Relaxed structures: Ti4VN5

In Ti4VN5, every V atom was replaced by Cr, Nb, Ta or W. Each began in the structure of Ti4VN5, and the atoms and the lattice relaxed within its symmetry.

Ti4VN5 (Immm), relaxed in PBEsol (VASP):
{"group": "Immm", "cell": {"a": 2.956, "b": 4.183, "c": 14.767}, "sites": [["N", "2d", 0, 0.5, 0], ["N", "4j", 0, 0.5, 0.1997], ["N", "4j", 0, 0.5, 0.4014], ["Ti", "4i", 0, 0, 0.1993], ["Ti", "4i", 0, 0, 0.4019], ["V", "2a", 0, 0, 0]]}

Ti4VN5 (Immm), relaxed in vdW-DF2 (SIESTA):
{"group": "Immm", "cell": {"a": 3.051, "b": 4.317, "c": 15.246}, "sites": [["N", "2d", 0, 0.5, 0], ["N", "4j", 0, 0.5, 0.1997], ["N", "4j", 0, 0.5, 0.4004], ["Ti", "4i", 0, 0, 0.1995], ["Ti", "4i", 0, 0, 0.4023], ["V", "2a", 0, 0, 0]]}

Ti4CrN5 (Immm), spin-polarized, relaxed in vdW-DF2 (SIESTA):
{"group": "Immm", "cell": {"a": 3.063, "b": 4.324, "c": 15.24}, "sites": [["Cr", "2a", 0, 0, 0], ["N", "2d", 0, 0.5, 0], ["N", "4j", 0, 0.5, 0.1995], ["N", "4j", 0, 0.5, 0.4019], ["Ti", "4i", 0, 0, 0.2015], ["Ti", "4i", 0, 0, 0.401]]}

Ti4NbN5 (Immm), relaxed in vdW-DF2 (SIESTA):
{"group": "Immm", "cell": {"a": 3.091, "b": 4.383, "c": 15.515}, "sites": [["N", "2d", 0, 0.5, 0], ["N", "4j", 0, 0.5, 0.1999], ["N", "4j", 0, 0.5, 0.3952], ["Nb", "2a", 0, 0, 0], ["Ti", "4i", 0, 0, 0.2016], ["Ti", "4i", 0, 0, 0.3987]]}

Ti4TaN5 (Immm), relaxed in vdW-DF2 (SIESTA):
{"group": "Immm", "cell": {"a": 3.094, "b": 4.375, "c": 15.491}, "sites": [["N", "2d", 0, 0.5, 0], ["N", "4j", 0, 0.5, 0.2004], ["N", "4j", 0, 0.5, 0.398], ["Ta", "2a", 0, 0, 0], ["Ti", "4i", 0, 0, 0.2014], ["Ti", "4i", 0, 0, 0.3969]]}

Ti4WN5 (Immm), unstable to distortion according to a learned potential, relaxed in vdW-DF2 (SIESTA):
{"group": "Immm", "cell": {"a": 3.07, "b": 4.345, "c": 15.552}, "sites": [["N", "2d", 0, 0.5, 0], ["N", "4j", 0, 0.5, 0.1995], ["N", "4j", 0, 0.5, 0.3965], ["Ti", "4i", 0, 0, 0.2034], ["Ti", "4i", 0, 0, 0.3986], ["W", "2a", 0, 0, 0]]}
